Relaxed structures: Ti3W

One point defect at a time was put into Ti3W: Ti vacancy (14-fold site); W-on-Ti antisite (14-fold site); W vacancy. The perfect cell has 32 atoms. Its lattice was held, and the atoms relaxed.

Ti3W (Cmcm), relaxed in r2SCAN+rVV10:
{"group": "Cmcm", "cell": {"a": 6.626, "b": 8.962, "c": 4.414}, "sites": [["Ti", "4c", 0, 0.119, 0.75], ["Ti", "8g", 0.228, 0.3776, 0.75], ["W", "4c", 0, 0.3636, 0.25]]}
